Relaxed structures: In2Ga2SSe3

Sheets with different numbers of (100) layers were taken from layered In2Ga2SSe3, stacked as in the bulk. Indices refer to the conventional cell of the ordered crystal (Cm). Each sheet stands free in vacuum, and its atoms and in-plane lattice relaxed.

A sheet of In2Ga2SSe3 (Cm), 1 layer, relaxed in PBE+D3(BJ) (GPAW):
8
Lattice="3.8315 0 0 0 6.6729 0 0 0 18.1896" pbc="T T F"
Se 0 4.504 6.488
S 1.916 1.065 6.686
Ga 0 0.006 7.662
In 1.916 3.329 7.889
In 0 0.016 10.281
Ga 1.916 3.314 10.514
Se 1.916 1.155 11.694
Se 0 4.411 11.652

A sheet of In2Ga2SSe3 (Cm), 2 layers, relaxed in PBE+D3(BJ) (GPAW):
16
Lattice="3.8333 0 0 0 6.679 0 0 0 26.294" pbc="T T F"
Se 0 4.514 6.48
S 1.917 1.067 6.682
Ga 0 0.009 7.659
In 1.917 3.335 7.875
In 0 0.02 10.281
Ga 1.917 3.322 10.497
Se 0 4.414 11.635
Se 1.917 1.168 11.681
Se 1.917 5.622 14.615
S 0 2.181 14.797
Ga 1.917 1.125 15.775
In 0 4.44 16.003
In 1.917 1.134 18.394
Ga 0 4.429 18.626
Se 0 2.271 19.807
Se 1.917 5.531 19.759
